Relaxed structures: Li2In3Sn2Pb

Biaxial strain was applied to Li2In3Sn2Pb in the (001) plane. Positive strain is tensile. Indices refer to the conventional cell of the ordered crystal (Pmmm). The atoms and the rest of the lattice relaxed, so that the only stress is the imposed one.

Li2In3Sn2Pb (Pmmm), relaxed in PBE (VASP):
{"group": "Pmmm", "cell": {"a": 4.534, "b": 4.716, "c": 9.41}, "sites": [["In", "1e", 0, 0.5, 0], ["In", "2t", 0.5, 0.5, 0.2461], ["Li", "2q", 0, 0, 0.2414], ["Pb", "1d", 0.5, 0, 0.5], ["Sn", "1b", 0.5, 0, 0], ["Sn", "1g", 0, 0.5, 0.5]]}

Li2In3Sn2Pb (Pmmm), -0.75% biaxial strain in the (001) plane, relaxed in PBE (VASP):
{"group": "Pmmm", "cell": {"a": 4.499, "b": 4.681, "c": 9.495}, "sites": [["In", "1e", 0, 0.5, 0], ["In", "2t", 0.5, 0.5, 0.2461], ["Li", "2q", 0, 0, 0.2418], ["Pb", "1d", 0.5, 0, 0.5], ["Sn", "1b", 0.5, 0, 0], ["Sn", "1g", 0, 0.5, 0.5]]}

Li2In3Sn2Pb (Pmmm), +0.75% biaxial strain in the (001) plane, relaxed in PBE (VASP):
{"group": "Pmmm", "cell": {"a": 4.567, "b": 4.752, "c": 9.304}, "sites": [["In", "1e", 0, 0.5, 0], ["In", "2t", 0.5, 0.5, 0.2461], ["Li", "2q", 0, 0, 0.2407], ["Pb", "1d", 0.5, 0, 0.5], ["Sn", "1b", 0.5, 0, 0], ["Sn", "1g", 0, 0.5, 0.5]]}

Li2In3Sn2Pb (Pmmm), +1.5% biaxial strain in the (001) plane, relaxed in PBE (VASP):
{"group": "Pmmm", "cell": {"a": 4.601, "b": 4.787, "c": 9.153}, "sites": [["In", "1e", 0, 0.5, 0], ["In", "2t", 0.5, 0.5, 0.2461], ["Li", "2q", 0, 0, 0.2403], ["Pb", "1d", 0.5, 0, 0.5], ["Sn", "1b", 0.5, 0, 0], ["Sn", "1g", 0, 0.5, 0.5]]}

Li2In3Sn2Pb (Pmmm), +1.5% biaxial strain in the (001) plane, other dimensions held, relaxed in PBE (VASP):
{"group": "Pmmm", "cell": {"a": 4.601, "b": 4.787, "c": 9.411}, "sites": [["In", "1e", 0, 0.5, 0], ["In", "2t", 0.5, 0.5, 0.2463], ["Li", "2q", 0, 0, 0.241], ["Pb", "1d", 0.5, 0, 0.5], ["Sn", "1b", 0.5, 0, 0], ["Sn", "1g", 0, 0.5, 0.5]]}
